Relaxed structures: InGaO3

In InGaO3, every Ga atom was replaced by Al or Sc. Each began in the structure of InGaO3, and the atoms and the lattice relaxed within its symmetry.

InGaO3 (C2/m), unstable to distortion according to a learned potential, relaxed in PBEsol (VASP):
{"group": "C2/m", "cell": {"a": 11.229, "b": 3.151, "c": 6.758, "beta": 104.31}, "sites": [["Ga", "4i", 0.157, 0.5, 0.3499], ["In", "4i", 0.1287, 0, 0.8343], ["O", "4i", 0.0058, 0.5, 0.7891], ["O", "4i", 0.1603, 0, 0.5277], ["O", "4i", 0.2122, 0, 0.156]]}

InAlO3 (C2/m), held on the lattice of InGaO3, relaxed in PBEsol (VASP):
{"group": "C2/m", "cell": {"a": 11.229, "b": 3.151, "c": 6.758, "beta": 104.31}, "sites": [["Al", "4i", 0.1604, 0.5, 0.3542], ["In", "4i", 0.1255, 0, 0.8315], ["O", "4i", 0.0001, 0.5, 0.7756], ["O", "4i", 0.1649, 0, 0.5244], ["O", "4i", 0.209, 0, 0.1584]]}
